Relaxed structures: TiCo

The amount of Ag in TiCo was varied, by putting it in place of one Ti atom in cells of 32, 16 and 8 atoms. In each cell the atoms and the lattice relaxed.

TiCo (Pm-3m), spin-polarized, relaxed in WC (GPAW):
{"group": "Pm-3m", "cell": {"a": 2.946}, "sites": [["Co", "1b", 0.5, 0.5, 0.5], ["Ti", "1a", 0, 0, 0]]}

TiCo (Pm-3m), spin-polarized, relaxed in revTPSS (VASP):
{"group": "Pm-3m", "cell": {"a": 2.956}, "sites": [["Co", "1b", 0.5, 0.5, 0.5], ["Ti", "1a", 0, 0, 0]]}

Ag substituting for Ti in TiCo (Pm-3m), 6.25% Ag, spin-polarized, relaxed in r2SCAN (our DFT code):
{"group": "Fm-3m", "cell": {"a": 11.946}, "sites": [["Ag", "4a", 0, 0, 0], ["Co", "32f", 0.1238, 0.1238, 0.3762], ["Co", "32f", 0.1302, 0.1302, 0.1302], ["Ti", "4b", 0, 0, 0.5], ["Ti", "8c", 0.25, 0.25, 0.25], ["Ti", "24d", 0, 0.25, 0.25], ["Ti", "24e", 0, 0, 0.2441]]}

Ag substituting for Ti in TiCo (Pm-3m), 6.25% Ag, spin-polarized, relaxed in PBEsol (our DFT code):
{"group": "Fm-3m", "cell": {"a": 11.755}, "sites": [["Ag", "4a", 0, 0, 0], ["Co", "32f", 0.1225, 0.1225, 0.3775], ["Co", "32f", 0.1323, 0.1323, 0.1323], ["Ti", "4b", 0, 0, 0.5], ["Ti", "8c", 0.25, 0.25, 0.25], ["Ti", "24d", 0, 0.25, 0.25], ["Ti", "24e", 0, 0, 0.2424]]}

Ag substituting for Ti in TiCo (Pm-3m), 12.5% Ag, spin-polarized, relaxed in r2SCAN (our DFT code) (doubtful):
{"group": "Pm-3m", "cell": {"a": 5.972}, "sites": [["Ag", "1a", 0, 0, 0], ["Co", "8g", 0.2579, 0.2579, 0.2579], ["Ti", "1b", 0.5, 0.5, 0.5], ["Ti", "3c", 0, 0.5, 0.5], ["Ti", "3d", 0, 0, 0.5]]}

Ag substituting for Ti in TiCo (Pm-3m), 12.5% Ag, spin-polarized, relaxed in PBEsol (our DFT code):
{"group": "Pm-3m", "cell": {"a": 5.877}, "sites": [["Ag", "1a", 0, 0, 0], ["Co", "8g", 0.2587, 0.2587, 0.2587], ["Ti", "1b", 0.5, 0.5, 0.5], ["Ti", "3c", 0, 0.5, 0.5], ["Ti", "3d", 0, 0, 0.5]]}

Ag substituting for Ti in TiCo (Pm-3m), 25% Ag, spin-polarized, relaxed in r2SCAN (our DFT code) (doubtful):
{"group": "Im-3m", "cell": {"a": 5.97}, "sites": [["Ag", "2a", 0, 0, 0], ["Co", "8c", 0.25, 0.25, 0.25], ["Ti", "6b", 0, 0, 0.5]]}

Ag substituting for Ti in TiCo (Pm-3m), 25% Ag, spin-polarized, relaxed in PBEsol (our DFT code):
{"group": "Im-3m", "cell": {"a": 5.864}, "sites": [["Ag", "2a", 0, 0, 0], ["Co", "8c", 0.25, 0.25, 0.25], ["Ti", "6b", 0, 0, 0.5]]}

Ag substituting for Ti in TiCo (Pm-3m), 25% Ag, spin-polarized, relaxed in WC (GPAW):
{"group": "Im-3m", "cell": {"a": 5.877}, "sites": [["Ag", "2a", 0, 0, 0], ["Co", "8c", 0.25, 0.25, 0.25], ["Ti", "6b", 0, 0, 0.5]]}

Ag substituting for Ti in TiCo (Pm-3m), 25% Ag, spin-polarized, relaxed in revTPSS (VASP):
{"group": "Im-3m", "cell": {"a": 5.875}, "sites": [["Ag", "2a", 0, 0, 0], ["Co", "8c", 0.25, 0.25, 0.25], ["Ti", "6b", 0, 0, 0.5]]}
